Crystal record: LaTaAsO (P4/nmm)

This crystal was modelled from LaNbPO (P4/nmm) by replacing Nb by Ta, then replacing P by As.

How was it computed?
PBEsol: plane-wave DFT (our DFT code), gave the structure
HSE06: hybrid DFT (our DFT code), relaxed for itself
MACE-MPA-0: machine-learned potential, relaxed for itself
r2SCAN: meta-GGA DFT (VASP), relaxed for itself

Computing times, on virtual CPUs of a shared AMD EPYC server
Method | k-points | One run
PBEsol (our DFT code) | 9×9×4 | 30 s on 1 CPU
r2SCAN (VASP) | 9×9×4 | not given
HSE06 (our DFT code) | 7×7×3 | 40 s on 4 CPUs
MACE-MPA-0 | n/a | under 1 s on 1 CPU
One run is the wall time to compute the 8-atom cell from scratch, at fixed geometry with those k-points, plus any analysis of its bands, orbitals and charges, which differs between methods.

HSE06 tends to make a metal's bands too wide and its moments too large, so a GGA is often nearer to measurement. The density of states is a broadened average over interpolated bands, and can be 20% or more from the value at the Fermi level itself.

Where are the atoms?
The crystal is tetragonal (P4/nmm). Its primitive cell in POSCAR format:
LaTaAsO
1.0
4.0136 0 0
0 4.0136 0
0 0 9.3524
O As Ta La
2 2 2 2
Direct
0 0 0.5
0.5 0.5 0.5
0.5 0 0.8137
0 0.5 0.1863
0 0 0
0.5 0.5 0
0.5 0 0.3688
0 0.5 0.6312

What does the calculation predict?
Property | PBEsol | HSE06 | MACE-MPA-0 | r2SCAN
Formation energy (eV/atom) | −1.898 | −2.000 | −1.907 | −2.098
Volume per atom (Å³) | 18.83 | 19.31 | 19.08 | 19.45
Bulk modulus (GPa) | 106 | n/a | 125 | n/a
Density of states at E_F (states/eV per atom) | 0.46 | 0.35 | n/a | 0.43
Shear modulus (GPa) | 44 | n/a | 42 | n/a
Highest phonon at Γ (cm⁻¹) | 441 | 451 | 453 | 442

It has no band gap in PBEsol, and the states at the Fermi level are mainly Ta d. It has none in HSE06 either. r2SCAN-L in the program VASP has no result, as it failed a test of convergence.

What is known of its stability?
At 0 K, PBEsol finds no imaginary vibration at the zone centre, though r2SCAN finds it unstable, with imaginary vibration at the zone centre (down to 54i cm⁻¹).